Relaxed structures: Sc2TaNbO8

One point defect at a time was put into Sc2TaNbO8: O vacancy (site 3 of 4); Sc vacancy (site 2 of 2); Cu interstitial. The perfect cell has 24 atoms. Its lattice was held, and the atoms relaxed.

A neutral O vacancy (site 3 of 4) in Sc2TaNbO8 (P2), 24-atom cell, relaxed in PBE:
23
Lattice="-4.7206 0 -5.1447 4.9536 0 -5.1261 4.8371 -5.7502 0.0093" pbc="T T T"
Nb 5.036 -4.708 -8.981
Sc 2.651 -1.845 -8.99
O 1.494 -3.569 -8.197
O 1.213 -0.682 -8.027
O 3.935 -5.174 -7.394
O 3.731 -2.216 -7.216
Sc 2.571 -3.909 -6.419
Ta 0.204 -0.985 -6.382
O 1.379 -2.234 -5.614
O 6.266 -2.202 -5.618
O 1.173 -5.142 -5.465
O 5.955 -5.09 -5.471
O -0.964 -0.612 -4.802
O 3.884 -0.619 -4.809
O -1.145 -3.532 -4.676
O 3.65 -3.519 -4.668
Nb 4.878 -4.668 -3.8
Sc 2.532 -1.825 -3.831
O 1.375 -3.579 -3.044
O 1.111 -0.626 -2.903
O 3.821 -5.135 -2.207
Sc 2.442 -3.894 -1.262
Ta 0.045 -1.031 -1.286

A neutral Sc vacancy (site 2 of 2) in Sc2TaNbO8 (P2), 24-atom cell, spin-polarized, relaxed in PBE:
23
Lattice="-4.7206 0 -5.1447 4.9536 0 -5.1261 4.8371 -5.7502 0.0093" pbc="T T T"
Sc 2.59 -1.94 -9.091
Nb 5.129 -4.766 -8.968
O 1.46 -3.534 -8.167
O 1.288 -0.629 -8.054
O 4.043 -5.128 -7.265
O 3.663 -2.2 -7.227
Ta 0.163 -1.085 -6.509
Sc 2.59 -3.88 -6.418
O 1.424 -2.229 -5.637
O 1.2 -5.139 -5.485
O 6.092 -2.144 -5.527
O 5.924 -5.328 -5.261
O -0.901 -0.605 -4.826
O 3.827 -0.573 -4.781
O 3.614 -3.53 -4.644
O -1.084 -3.506 -4.477
Sc 2.461 -1.84 -3.795
Nb 4.784 -4.636 -3.672
O 1.236 -3.424 -3.193
O 1.124 -0.6 -2.845
O 3.819 -5.146 -2.202
O 3.654 -2.181 -2.166
Ta -0.052 -1.014 -1.292

A neutral Cu interstitial in Sc2TaNbO8 (P2), 24-atom cell, spin-polarized, relaxed in PBE:
25
Lattice="-4.7206 0 -5.1447 4.9536 0 -5.1261 4.8371 -5.7502 0.0093" pbc="T T T"
Nb 5.221 -4.739 -8.956
Sc 2.622 -1.879 -8.982
O 1.406 -3.534 -8.193
O 1.268 -0.624 -8.028
O 3.964 -5.108 -7.331
O 3.717 -2.2 -7.217
Sc 2.517 -3.833 -6.46
Ta 0.146 -0.998 -6.419
O 1.388 -2.19 -5.605
O 6.248 -2.2 -5.603
O 1.207 -5.147 -5.527
O 6.002 -5.108 -5.489
O 3.915 -0.669 -4.768
O -0.976 -0.624 -4.81
O 3.592 -3.539 -4.69
O -1.114 -3.534 -4.645
Nb 4.745 -4.739 -3.864
Cu 7.343 -5.114 -3.838
Sc 2.506 -1.948 -3.847
O 1.419 -3.539 -3.004
O 1.097 -0.669 -2.926
O 3.805 -5.147 -2.166
O 3.624 -2.19 -2.088
Ta 0.029 -1.016 -1.284
Sc 2.495 -3.833 -1.234
